Relaxed structures: Ta2O5

Biaxial strain was applied to Ta2O5 in the (100) plane. Positive strain is tensile. The atoms and the rest of the lattice relaxed, so that the only stress is the imposed one.

Ta2O5 (Cmmm), relaxed in r2SCAN+rVV10 (our DFT code):
{"group": "Cmmm", "cell": {"a": 3.831, "b": 13.01, "c": 3.853}, "sites": [["O", "2a", 0, 0, 0], ["O", "4i", 0, 0.3149, 0], ["O", "4j", 0, 0.1498, 0.5], ["Ta", "4i", 0, 0.1458, 0]]}

Ta2O5 (Cmmm), relaxed in vdW-DF-cx (SIESTA):
{"group": "Cmmm", "cell": {"a": 3.85, "b": 13.036, "c": 3.867}, "sites": [["O", "2a", 0, 0, 0], ["O", "4i", 0, 0.315, 0], ["O", "4j", 0, 0.1505, 0.5], ["Ta", "4i", 0, 0.1461, 0]]}

Ta2O5 (Cmmm), +1.2% biaxial strain in the (100) plane, relaxed in HSE06 (our DFT code):
{"group": "Cmmm", "cell": {"a": 3.804, "b": 13.176, "c": 3.896}, "sites": [["O", "2a", 0, 0, 0], ["O", "4i", 0, 0.3135, 0], ["O", "4j", 0, 0.1465, 0.5], ["Ta", "4i", 0, 0.1445, 0]]}

Ta2O5 (Cmmm), +1.2% biaxial strain in the (100) plane, relaxed in PBEsol (our DFT code):
{"group": "Cmmm", "cell": {"a": 3.807, "b": 13.164, "c": 3.906}, "sites": [["O", "2a", 0, 0, 0], ["O", "4i", 0, 0.3136, 0], ["O", "4j", 0, 0.1472, 0.5], ["Ta", "4i", 0, 0.1449, 0]]}

Ta2O5 (Cmmm), +1.2% biaxial strain in the (100) plane, relaxed in r2SCAN (our DFT code):
{"group": "Cmmm", "cell": {"a": 3.806, "b": 13.19, "c": 3.904}, "sites": [["O", "2a", 0, 0, 0], ["O", "4i", 0, 0.3137, 0], ["O", "4j", 0, 0.1471, 0.5], ["Ta", "4i", 0, 0.1446, 0]]}

Ta2O5 (Cmmm), +1.2% biaxial strain in the (100) plane, relaxed in r2SCAN+rVV10 (our DFT code):
{"group": "Cmmm", "cell": {"a": 3.799, "b": 13.166, "c": 3.9}, "sites": [["O", "2b", 0, 0.5, 0], ["O", "4i", 0, 0.1864, 0], ["O", "4j", 0, 0.3526, 0.5], ["Ta", "4i", 0, 0.3553, 0]]}

Ta2O5 (Cmmm), +1.2% biaxial strain in the (100) plane, relaxed in vdW-DF-cx (SIESTA):
{"group": "Cmmm", "cell": {"a": 3.818, "b": 13.191, "c": 3.913}, "sites": [["O", "2a", 0, 0, 0], ["O", "4i", 0, 0.3136, 0], ["O", "4j", 0, 0.1479, 0.5], ["Ta", "4i", 0, 0.1449, 0]]}

Ta2O5 (Cmmm), +2.4% biaxial strain in the (100) plane, relaxed in HSE06 (our DFT code):
{"group": "Cmmm", "cell": {"a": 3.773, "b": 13.333, "c": 3.942}, "sites": [["O", "2a", 0, 0, 0], ["O", "4i", 0, 0.3129, 0], ["O", "4j", 0, 0.1448, 0.5], ["Ta", "4i", 0, 0.1433, 0]]}

Ta2O5 (Cmmm), +2.4% biaxial strain in the (100) plane, relaxed in PBEsol (our DFT code):
{"group": "Cmmm", "cell": {"a": 3.776, "b": 13.32, "c": 3.953}, "sites": [["O", "2a", 0, 0, 0], ["O", "4i", 0, 0.3127, 0], ["O", "4j", 0, 0.1453, 0.5], ["Ta", "4i", 0, 0.1437, 0]]}

Ta2O5 (Cmmm), +2.4% biaxial strain in the (100) plane, relaxed in r2SCAN (our DFT code):
{"group": "Cmmm", "cell": {"a": 3.775, "b": 13.347, "c": 3.951}, "sites": [["O", "2a", 0, 0, 0], ["O", "4i", 0, 0.313, 0], ["O", "4j", 0, 0.1452, 0.5], ["Ta", "4i", 0, 0.1434, 0]]}

Ta2O5 (Cmmm), +2.4% biaxial strain in the (100) plane, relaxed in r2SCAN+rVV10 (our DFT code):
{"group": "Cmmm", "cell": {"a": 3.768, "b": 13.323, "c": 3.946}, "sites": [["O", "2b", 0, 0.5, 0], ["O", "4i", 0, 0.1872, 0], ["O", "4j", 0, 0.3545, 0.5], ["Ta", "4i", 0, 0.3565, 0]]}

Ta2O5 (Cmmm), +2.4% biaxial strain in the (100) plane, relaxed in vdW-DF-cx (SIESTA):
{"group": "Cmmm", "cell": {"a": 3.787, "b": 13.348, "c": 3.959}, "sites": [["O", "2a", 0, 0, 0], ["O", "4i", 0, 0.3127, 0], ["O", "4j", 0, 0.1459, 0.5], ["Ta", "4i", 0, 0.1438, 0]]}

Ta2O5 (Cmmm), +3.6% biaxial strain in the (100) plane, relaxed in HSE06 (our DFT code):
{"group": "Cmmm", "cell": {"a": 3.743, "b": 13.489, "c": 3.988}, "sites": [["O", "2a", 0, 0, 0], ["O", "4i", 0, 0.3127, 0], ["O", "4j", 0, 0.1432, 0.5], ["Ta", "4i", 0, 0.1421, 0]]}

Ta2O5 (Cmmm), +3.6% biaxial strain in the (100) plane, relaxed in PBEsol (our DFT code):
{"group": "Cmmm", "cell": {"a": 3.746, "b": 13.476, "c": 3.999}, "sites": [["O", "2a", 0, 0, 0], ["O", "4i", 0, 0.3122, 0], ["O", "4j", 0, 0.1436, 0.5], ["Ta", "4i", 0, 0.1425, 0]]}

Ta2O5 (Cmmm), +3.6% biaxial strain in the (100) plane, relaxed in r2SCAN (our DFT code):
{"group": "Cmmm", "cell": {"a": 3.745, "b": 13.503, "c": 3.997}, "sites": [["O", "2b", 0, 0.5, 0], ["O", "4i", 0, 0.1873, 0], ["O", "4j", 0, 0.3564, 0.5], ["Ta", "4i", 0, 0.3579, 0]]}

Ta2O5 (Cmmm), +3.6% biaxial strain in the (100) plane, relaxed in r2SCAN+rVV10 (our DFT code):
{"group": "Cmmm", "cell": {"a": 3.737, "b": 13.479, "c": 3.992}, "sites": [["O", "2a", 0, 0, 0], ["O", "4i", 0, 0.3124, 0], ["O", "4j", 0, 0.1438, 0.5], ["Ta", "4i", 0, 0.1422, 0]]}

Ta2O5 (Cmmm), +3.6% biaxial strain in the (100) plane, relaxed in vdW-DF-cx (SIESTA):
{"group": "Cmmm", "cell": {"a": 3.757, "b": 13.504, "c": 4.006}, "sites": [["O", "2a", 0, 0, 0], ["O", "4i", 0, 0.3121, 0], ["O", "4j", 0, 0.1441, 0.5], ["Ta", "4i", 0, 0.1426, 0]]}

Ta2O5 (Cmmm), +3.6% biaxial strain in the (100) plane, other dimensions held, relaxed in HSE06 (our DFT code):
{"group": "Cmmm", "cell": {"a": 3.836, "b": 13.489, "c": 3.988}, "sites": [["O", "2a", 0, 0, 0], ["O", "4i", 0, 0.3137, 0], ["O", "4j", 0, 0.1447, 0.5], ["Ta", "4i", 0, 0.1432, 0]]}

Ta2O5 (Cmmm), +3.6% biaxial strain in the (100) plane, other dimensions held, relaxed in PBEsol (our DFT code):
{"group": "Cmmm", "cell": {"a": 3.84, "b": 13.476, "c": 3.999}, "sites": [["O", "2b", 0, 0.5, 0], ["O", "4i", 0, 0.1866, 0], ["O", "4j", 0, 0.3547, 0.5], ["Ta", "4i", 0, 0.3563, 0]]}

Ta2O5 (Cmmm), +3.6% biaxial strain in the (100) plane, other dimensions held, relaxed in r2SCAN (our DFT code):
{"group": "Cmmm", "cell": {"a": 3.838, "b": 13.503, "c": 3.997}, "sites": [["O", "2a", 0, 0, 0], ["O", "4i", 0, 0.3138, 0], ["O", "4j", 0, 0.1452, 0.5], ["Ta", "4i", 0, 0.1433, 0]]}

Ta2O5 (Cmmm), +3.6% biaxial strain in the (100) plane, other dimensions held, relaxed in r2SCAN+rVV10 (our DFT code):
{"group": "Cmmm", "cell": {"a": 3.831, "b": 13.479, "c": 3.992}, "sites": [["O", "2b", 0, 0.5, 0], ["O", "4i", 0, 0.1864, 0], ["O", "4j", 0, 0.3545, 0.5], ["Ta", "4i", 0, 0.3566, 0]]}

Ta2O5 (Cmmm), +3.6% biaxial strain in the (100) plane, other dimensions held, relaxed in vdW-DF-cx (SIESTA):
{"group": "Cmmm", "cell": {"a": 3.85, "b": 13.504, "c": 4.006}, "sites": [["O", "2a", 0, 0, 0], ["O", "4i", 0, 0.3134, 0], ["O", "4j", 0, 0.1457, 0.5], ["Ta", "4i", 0, 0.1437, 0]]}
